Relaxed structures: W4N3

In W4N3, every W atom was replaced by Cr, Nb or Mo. Each began in the structure of W4N3, and the atoms and the lattice relaxed within its symmetry.

Nb4N3 (I4/mmm), held on the lattice of W4N3, relaxed in PBEsol (Quantum ESPRESSO):
{"group": "I4/mmm", "cell": {"a": 4.221, "c": 8.591}, "sites": [["N", "2a", 0, 0, 0], ["N", "4d", 0, 0.5, 0.25], ["Nb", "4c", 0, 0.5, 0], ["Nb", "4e", 0, 0, 0.2524]]}
